Relaxed structures: Ru2CoNiAl4

In Ru2CoNiAl4, one Ru atom in 8 (site 1 of 2) was replaced by Mn, Pd or Ir. All runs used one cell of 32 atoms, in which the atoms and the lattice relaxed.

Ru2CoNiAl4 (P4/mmm), relaxed in PBEsol:
{"group": "P4/mmm", "cell": {"a": 4.115, "c": 5.829}, "sites": [["Al", "4i", 0, 0.5, 0.2452], ["Co", "1a", 0, 0, 0], ["Ni", "1d", 0.5, 0.5, 0.5], ["Ru", "1b", 0, 0, 0.5], ["Ru", "1c", 0.5, 0.5, 0]]}

Ru2CoNiAl4 (P4/mmm), relaxed in HSE06:
{"group": "P4/mmm", "cell": {"a": 4.109, "c": 5.815}, "sites": [["Al", "4i", 0, 0.5, 0.2441], ["Co", "1a", 0, 0, 0], ["Ni", "1d", 0.5, 0.5, 0.5], ["Ru", "1b", 0, 0, 0.5], ["Ru", "1c", 0.5, 0.5, 0]]}

Ru2CoNiAl4 (P4/mmm), relaxed in HSE12s:
{"group": "P4/mmm", "cell": {"a": 4.097, "c": 5.794}, "sites": [["Al", "4i", 0, 0.5, 0.2439], ["Co", "1a", 0, 0, 0], ["Ni", "1d", 0.5, 0.5, 0.5], ["Ru", "1b", 0, 0, 0.5], ["Ru", "1c", 0.5, 0.5, 0]]}

Mn substituting for Ru (site 1 of 2) in Ru2CoNiAl4 (P4/mmm), 1 in 8, spin-polarized, relaxed in PBEsol:
{"group": "I4/mmm", "cell": {"a": 8.239, "c": 11.597}, "sites": [["Al", "16n", 0, 0.2497, 0.1275], ["Al", "16n", 0, 0.2512, 0.3736], ["Co", "4d", 0, 0.5, 0.25], ["Co", "4e", 0, 0, 0.2556], ["Mn", "2b", 0, 0, 0.5], ["Ni", "8h", 0.2492, 0.2492, 0.5], ["Ru", "2a", 0, 0, 0], ["Ru", "4c", 0, 0.5, 0], ["Ru", "8f", 0.25, 0.25, 0.25]]}

Pd substituting for Ru (site 1 of 2) in Ru2CoNiAl4 (P4/mmm), 1 in 8, relaxed in PBEsol:
{"group": "I4/mmm", "cell": {"a": 8.26, "c": 11.638}, "sites": [["Al", "16n", 0, 0.2497, 0.1271], ["Al", "16n", 0, 0.2544, 0.3711], ["Co", "4d", 0, 0.5, 0.25], ["Co", "4e", 0, 0, 0.2522], ["Ni", "8h", 0.2497, 0.2497, 0], ["Pd", "2b", 0, 0, 0.5], ["Ru", "2a", 0, 0, 0], ["Ru", "4c", 0, 0.5, 0], ["Ru", "8f", 0.25, 0.25, 0.25]]}

Pd substituting for Ru (site 1 of 2) in Ru2CoNiAl4 (P4/mmm), 1 in 8, relaxed in HSE06:
{"group": "I4/mmm", "cell": {"a": 8.25, "c": 11.62}, "sites": [["Al", "16n", 0, 0.2493, 0.3721], ["Al", "16n", 0, 0.2555, 0.1302], ["Co", "4d", 0, 0.5, 0.25], ["Co", "4e", 0, 0, 0.2475], ["Ni", "8h", 0.2496, 0.2496, 0.5], ["Pd", "2a", 0, 0, 0], ["Ru", "2b", 0, 0, 0.5], ["Ru", "4c", 0, 0.5, 0], ["Ru", "8f", 0.25, 0.25, 0.25]]}

Pd substituting for Ru (site 1 of 2) in Ru2CoNiAl4 (P4/mmm), 1 in 8, relaxed in HSE12s:
{"group": "I4/mmm", "cell": {"a": 8.229, "c": 11.573}, "sites": [["Al", "16n", 0, 0.2492, 0.1278], ["Al", "16n", 0, 0.2556, 0.3698], ["Co", "4d", 0, 0.5, 0.25], ["Co", "4e", 0, 0, 0.2524], ["Ni", "8h", 0.2494, 0.2494, 0], ["Pd", "2b", 0, 0, 0.5], ["Ru", "2a", 0, 0, 0], ["Ru", "4c", 0, 0.5, 0], ["Ru", "8f", 0.25, 0.25, 0.25]]}

Ir substituting for Ru (site 1 of 2) in Ru2CoNiAl4 (P4/mmm), 1 in 8, relaxed in PBEsol:
{"group": "I4/mmm", "cell": {"a": 8.24, "c": 11.654}, "sites": [["Al", "16n", 0, 0.25, 0.3725], ["Al", "16n", 0, 0.252, 0.1281], ["Co", "4d", 0, 0.5, 0.25], ["Co", "4e", 0, 0, 0.2487], ["Ir", "2a", 0, 0, 0], ["Ni", "8h", 0.2496, 0.2496, 0], ["Ru", "2b", 0, 0, 0.5], ["Ru", "4c", 0, 0.5, 0], ["Ru", "8f", 0.25, 0.25, 0.25]]}

Ir substituting for Ru (site 1 of 2) in Ru2CoNiAl4 (P4/mmm), 1 in 8, relaxed in HSE06:
{"group": "I4/mmm", "cell": {"a": 8.227, "c": 11.63}, "sites": [["Al", "16n", 0, 0.25, 0.1281], ["Al", "16n", 0, 0.2523, 0.3712], ["Co", "4d", 0, 0.5, 0.25], ["Co", "4e", 0, 0, 0.2516], ["Ir", "2b", 0, 0, 0.5], ["Ni", "8h", 0.2495, 0.2495, 0.5], ["Ru", "2a", 0, 0, 0], ["Ru", "4c", 0, 0.5, 0], ["Ru", "8f", 0.25, 0.25, 0.25]]}

Ir substituting for Ru (site 1 of 2) in Ru2CoNiAl4 (P4/mmm), 1 in 8, relaxed in HSE12s:
{"group": "I4/mmm", "cell": {"a": 8.204, "c": 11.588}, "sites": [["Al", "16n", 0, 0.25, 0.1282], ["Al", "16n", 0, 0.2524, 0.3711], ["Co", "4d", 0, 0.5, 0.25], ["Co", "4e", 0, 0, 0.2516], ["Ir", "2b", 0, 0, 0.5], ["Ni", "8h", 0.2495, 0.2495, 0.5], ["Ru", "2a", 0, 0, 0], ["Ru", "4c", 0, 0.5, 0], ["Ru", "8f", 0.25, 0.25, 0.25]]}
